Crystal record: CuGeO3 (R3c)

This crystal was derived from ZnGeO3 (R3c) by replacing Zn by Cu.

Structure relaxed by r2SCAN in the program VASP. Relaxed separately: PBEsol (GPAW) and the machine-learned potential MACE-MPA-0.

Computing times, on virtual CPUs of a shared Intel Xeon server
Method | k-points | One run
r2SCAN (VASP) | 7×7×7 | not given
r2SCAN (GPAW) | 7×7×7 | 3.5 min on 8 CPUs
PBEsol (GPAW) | 7×7×7 | 2.6 min on 4 CPUs
TM (VASP) | 7×7×7 | not given
r2SCAN+D3(BJ) (GPAW) | 7×7×7 | 4.4 min on 8 CPUs
MACE-MPA-0 | n/a | under 1 s on 1 CPU
One run is the wall time to compute the 10-atom cell from scratch, at fixed geometry with those k-points, plus any analysis of its bands, orbitals and charges, which differs between methods.

r2SCAN often misses the gap of magnetic compounds like this one. The density of states is a broadened average over interpolated bands, and can be 20% or more from the value at the Fermi level itself. Bulk CuGeO3 was computed with parallel spins. At its relaxed geometry under PBEsol, one antiparallel start ends about 65 meV per magnetic atom higher, and no other order was tried.

The crystal is trigonal (R3c). Its primitive cell in extended XYZ format, in Å:
10
Lattice="2.5 1.4434 4.4001 -2.5 1.4434 4.4001 0 -2.8868 4.4001" pbc="T T T"
O -0.88 -1.225 4.95
O -0.621 1.375 4.95
O 1.501 -0.15 4.95
O -1.879 -0.069 7.15
O 0.999 -1.593 7.15
O 0.88 1.662 7.15
Cu 0 0 13.019
Cu 0 0 6.419
Ge 0 0 10.253
Ge 0 0 3.653

At 0 K, MACE-MPA-0 finds no imaginary vibration in a supercell of 80 atoms.

Property | r2SCAN | PBEsol | MACE-MPA-0
Formation energy (eV/atom) | −1.279 | −1.143 | −1.210
Spin moment per atom (μB) | 0.20 | 0.20 | n/a
Volume per atom (Å³) | 9.53 | 9.61 | 9.95
Bulk modulus (GPa) | n/a | n/a | 177
Density of states at E_F (states/eV per atom) | 0.42 | 0.43 | n/a

It has no band gap in r2SCAN, and the states at the Fermi level are mainly Cu d. The hybrid HSE06 in the program VASP has no result, as it failed a test of convergence.

A sample of this composition has been made, with a cell that fits Pmma (quoted by Simonet et al., 2006).